Tetragonal HfZr2N3 from first principles

The starting structure is that of ZrN (Fm-3m), with 1/3 of the Zr replaced by Hf in one ordered arrangement.

How was it computed?
PBE: plane-wave DFT (Quantum ESPRESSO), gave the structure
MACE-MPA-0: machine-learned potential, relaxed for itself

Computing times, on virtual CPUs of a shared server
Method | k-points | One run
PBE (Quantum ESPRESSO) | 11×11×11 | 84 s on 4 CPUs
r2SCAN (GPAW) | 11×11×11 | not given
MACE-MPA-0 | n/a | under 1 s on 1 CPU
One run is the wall time to compute the 6-atom cell from scratch, at fixed geometry with those k-points, plus any analysis of its bands, orbitals and charges, which differs between methods.

The density of states is a broadened average over interpolated bands, and can be 20% or more from the value at the Fermi level itself.

Where are the atoms?
{"space_group": "I4/mmm (No. 139)", "abc_angstrom": [3.237, 3.237, 13.74], "angles": [90, 90, 90], "sites": [["N", "4e", 0, 0, 0.1621], ["N", "2b", 0, 0, 0.5], ["Zr", "4e", 0, 0, 0.3301], ["Hf", "2a", 0, 0, 0]]}

What does the calculation predict?
Property | Method and value
Formation energy (eV/atom) | PBE gives −1.755, MACE-MPA-0 gives −1.770
Volume per atom (Å³) | PBE gives 11.99, MACE-MPA-0 gives 12.06
Bulk modulus (GPa) | MACE-MPA-0 gives 258
Density of states at E_F (states/eV per atom) | PBE gives 0.32

It has no band gap in PBE, and the states at the Fermi level are mainly Zr d and Hf d.

What is known of its stability?
At 0 K, MACE-MPA-0 finds no imaginary vibration in a supercell of 24 atoms.